Relaxed structures: NbMnC

In NbMnC, one C atom in 8 (next to 2 Mn and 4 Nb) was replaced by B, N or P. All runs used one cell of 24 atoms, in which the atoms and the lattice relaxed.

B substituting for C (next to 2 Mn and 4 Nb) in NbMnC (Pnc2), 1 in 8, spin-polarized, relaxed in PBEsol:
24
Lattice="-5.1256 4.6056 0 5.1314 4.6119 0 -0.0029 -4.6087 -5.9187" pbc="T T T"
Nb 0.926 -1.057 -5.261
Nb 4.203 1.06 -5.261
Nb -0.997 1.028 -5.224
Nb 1 3.581 -5.224
C -2.575 2.313 -5.148
C 2.578 2.296 -5.148
C -0.006 -0.011 -3.672
Mn 1.699 1.18 -3.679
Mn -1.696 3.428 -3.679
C 0.009 4.62 -3.672
Mn -1.707 -1.192 -3.647
Mn -3.421 1.189 -3.647
Nb -0.936 1.222 -2.285
Nb -4.16 3.363 -2.316
Nb 0.939 3.386 -2.285
Nb -0.962 5.851 -2.316
C -2.561 4.607 -2.194
C 2.567 4.61 -2.163
Mn 1.701 1.14 -0.721
C 0.001 2.304 -0.728
Mn -1.698 3.468 -0.721
Mn 3.422 3.484 -0.676
Mn 1.712 5.736 -0.676
B 0.004 6.913 -0.681

N substituting for C (next to 2 Mn and 4 Nb) in NbMnC (Pnc2), 1 in 8, spin-polarized, relaxed in PBEsol:
24
Lattice="-5.0928 4.6279 0 5.0829 4.6168 0 0.005 -4.6224 -5.9105" pbc="T T T"
Nb 0.94 -1.083 -5.232
Nb -0.893 1.089 -5.247
Nb 4.147 1.078 -5.232
Nb 0.888 3.534 -5.247
C -2.533 2.306 -5.131
C 2.528 2.316 -5.131
Mn -1.694 -1.18 -3.663
C 0.003 0.001 -3.675
Mn -3.394 1.186 -3.663
C -0.008 4.621 -3.675
Mn 1.696 1.189 -3.644
Mn -1.701 3.433 -3.644
Nb -0.927 1.242 -2.286
Nb -4.176 3.399 -2.271
Nb 0.922 3.381 -2.286
Nb -0.921 5.851 -2.271
C -2.549 4.625 -2.177
C 2.539 4.62 -2.194
Mn 1.695 1.117 -0.686
C -0.002 2.311 -0.708
Mn -1.7 3.505 -0.686
Mn 3.381 3.498 -0.718
Mn 1.697 5.742 -0.718
N -0.007 6.934 -0.74

P substituting for C (next to 2 Mn and 4 Nb) in NbMnC (Pnc2), 1 in 8, spin-polarized, relaxed in PBEsol:
24
Lattice="-5.205 4.6281 0 5.211 4.6348 0 -0.003 -4.6314 -6.0454" pbc="T T T"
Nb 0.875 -1.075 -5.385
Nb 4.333 1.078 -5.385
Nb -1.207 0.928 -5.276
Nb 1.21 3.704 -5.276
C -2.694 2.34 -5.22
C 2.697 2.292 -5.22
C -0.028 0.002 -3.778
Mn 1.73 1.197 -3.755
Mn -1.727 3.434 -3.755
C 0.031 4.63 -3.778
Mn -1.728 -1.233 -3.692
Mn -3.48 1.23 -3.692
Nb -4.222 3.426 -2.432
Nb -0.98 5.833 -2.432
Nb -0.948 1.213 -2.346
Nb 0.951 3.418 -2.346
C -2.601 4.63 -2.265
C 2.607 4.633 -2.229
Mn 1.7 1.164 -0.794
C 0.002 2.316 -0.79
Mn -1.697 3.467 -0.794
Mn 3.327 3.564 -0.642
Mn 1.887 5.702 -0.642
P 0.004 6.947 -0.621
